Relaxed structures: PdAu2Sn6

The outermost plane of Sn on both faces of a (100) film of PdAu2Sn6 was replaced by Ge, In or Pb. The film has 18 atoms in its cell. They relaxed, at the in-plane lattice that an earlier step gave it.

A (100) film of PdAu2Sn6, about 10 Å thick (on the ordered crystal's own axes), relaxed in PBEsol:
18
Lattice="9.3926 0 0 0 4.8622 0 0 0 22.7669" pbc="T T F"
Sn 5.838 2.431 6.648
Sn 3.738 0 7.216
Au 8.406 2.431 7.627
Sn 1.734 2.431 7.916
Pd 4.239 2.431 8.915
Sn 6.83 2.431 9.785
Sn 4.952 0 10.062
Au 0.18 2.431 10.338
Sn 2.81 2.431 11.206
Sn 0.508 0 11.561
Au 3.139 0 12.428
Sn 7.759 2.431 12.705
Sn 5.881 0 12.982
Pd 8.472 0 13.852
Sn 1.584 0 14.851
Au 4.305 0 15.14
Sn 8.973 2.431 15.551
Sn 6.873 0 16.119

A (100) film of PdAu2Sn6, about 10 Å thick (on the ordered crystal's own axes), relaxed in r2SCAN:
18
Lattice="9.3926 0 0 0 4.8622 0 0 0 22.7669" pbc="T T F"
Sn 5.799 2.431 6.547
Sn 3.704 0 7.202
Au 8.385 2.431 7.497
Sn 1.698 2.431 7.92
Pd 4.24 2.431 8.867
Sn 6.864 2.431 9.697
Sn 5.021 0 10.029
Au 0.154 2.431 10.389
Sn 2.81 2.431 11.164
Sn 0.508 0 11.602
Au 3.164 0 12.378
Sn 7.69 2.431 12.738
Sn 5.847 0 13.07
Pd 8.471 0 13.9
Sn 1.621 0 14.847
Au 4.326 0 15.27
Sn 9.007 2.431 15.565
Sn 6.912 0 16.22

A (100) film of PdAu2Sn6, about 10 Å thick (on the ordered crystal's own axes), with Ge for the outermost Sn, relaxed in PBEsol:
18
Lattice="9.3926 0 0 0 4.8622 0 0 0 22.4709" pbc="T T F"
Ge 5.895 2.431 6.715
Sn 3.928 0 6.982
Au 8.355 2.431 7.484
Sn 1.737 2.431 7.755
Pd 4.261 2.431 8.716
Sn 6.824 2.431 9.676
Sn 4.925 0 9.91
Au 0.2 2.431 10.171
Sn 2.827 2.431 11.024
Sn 0.491 0 11.447
Au 3.118 0 12.3
Sn 7.786 2.431 12.561
Sn 5.887 0 12.795
Pd 8.45 0 13.755
Sn 1.581 0 14.716
Au 4.356 0 14.987
Sn 8.783 2.431 15.488
Ge 6.816 0 15.756

A (100) film of PdAu2Sn6, about 10 Å thick (on the ordered crystal's own axes), with Ge for the outermost Sn, relaxed in r2SCAN:
18
Lattice="9.3926 0 0 0 4.8622 0 0 0 22.4709" pbc="T T F"
Ge 5.862 2.431 6.628
Sn 3.898 0 6.964
Au 8.344 2.431 7.351
Sn 1.711 2.431 7.751
Pd 4.269 2.431 8.681
Sn 6.868 2.431 9.583
Sn 5.008 0 9.884
Au 0.186 2.431 10.22
Sn 2.831 2.431 10.984
Sn 0.487 0 11.487
Au 3.133 0 12.251
Sn 7.703 2.431 12.587
Sn 5.843 0 12.888
Pd 8.442 0 13.79
Sn 1.607 0 14.72
Au 4.367 0 15.12
Sn 8.813 2.431 15.507
Ge 6.849 0 15.843

A (100) film of PdAu2Sn6, about 10 Å thick (on the ordered crystal's own axes), with In for the outermost Sn, relaxed in PBEsol:
18
Lattice="9.3926 0 0 0 4.8622 0 0 0 22.4709" pbc="T T F"
In 5.95 2.431 6.562
Sn 3.711 0 7.13
Au 8.518 2.431 7.519
Sn 1.826 2.431 7.719
Pd 4.263 2.431 8.844
Sn 6.899 2.431 9.665
Sn 5.049 0 9.908
Au 0.244 2.431 10.15
Sn 2.83 2.431 11.104
Sn 0.488 0 11.367
Au 3.074 0 12.321
Sn 7.662 2.431 12.563
Sn 5.812 0 12.806
Pd 8.448 0 13.627
Sn 1.492 0 14.752
Au 4.193 0 14.952
Sn 9 2.431 15.341
In 6.761 0 15.909

A (100) film of PdAu2Sn6, about 10 Å thick (on the ordered crystal's own axes), with In for the outermost Sn, relaxed in r2SCAN:
18
Lattice="9.3926 0 0 0 4.8622 0 0 0 22.4709" pbc="T T F"
In 6.006 2.431 6.491
Sn 3.791 0 7.11
Au 8.587 2.431 7.45
Sn 1.908 2.431 7.655
Pd 4.321 2.431 8.846
Sn 6.993 2.431 9.627
Sn 5.186 0 9.878
Au 0.341 2.431 10.094
Sn 2.879 2.431 11.108
Sn 0.44 0 11.363
Au 2.978 0 12.377
Sn 7.526 2.431 12.593
Sn 5.718 0 12.844
Pd 8.39 0 13.625
Sn 1.411 0 14.816
Au 4.124 0 15.021
Sn 8.92 2.431 15.36
In 6.705 0 15.98

A (100) film of PdAu2Sn6, about 10 Å thick (on the ordered crystal's own axes), with Pb for the outermost Sn, relaxed in PBEsol:
18
Lattice="9.3926 0 0 0 4.8622 0 0 0 22.4709" pbc="T T F"
Pb 5.792 2.431 6.377
Sn 3.643 0 7.145
Au 8.425 2.431 7.462
Sn 1.721 2.431 7.784
Pd 4.221 2.431 8.791
Sn 6.829 2.431 9.589
Sn 4.973 0 9.922
Au 0.157 2.431 10.211
Sn 2.794 2.431 11.072
Sn 0.524 0 11.399
Au 3.162 0 12.26
Sn 7.738 2.431 12.549
Sn 5.882 0 12.882
Pd 8.49 0 13.679
Sn 1.597 0 14.687
Au 4.286 0 15.009
Sn 9.068 2.431 15.326
Pb 6.919 0 16.094

A (100) film of PdAu2Sn6, about 10 Å thick (on the ordered crystal's own axes), with Pb for the outermost Sn, relaxed in r2SCAN:
18
Lattice="9.3926 0 0 0 4.8622 0 0 0 22.4709" pbc="T T F"
Pb 5.749 2.431 6.279
Sn 3.601 0 7.129
Au 8.399 2.431 7.338
Sn 1.684 2.431 7.789
Pd 4.218 2.431 8.746
Sn 6.857 2.431 9.511
Sn 5.03 0 9.882
Au 0.128 2.431 10.256
Sn 2.792 2.431 11.035
Sn 0.527 0 11.436
Au 3.19 0 12.215
Sn 7.681 2.431 12.589
Sn 5.854 0 12.96
Pd 8.493 0 13.725
Sn 1.635 0 14.682
Au 4.312 0 15.133
Sn 9.11 2.431 15.342
Pb 6.962 0 16.192
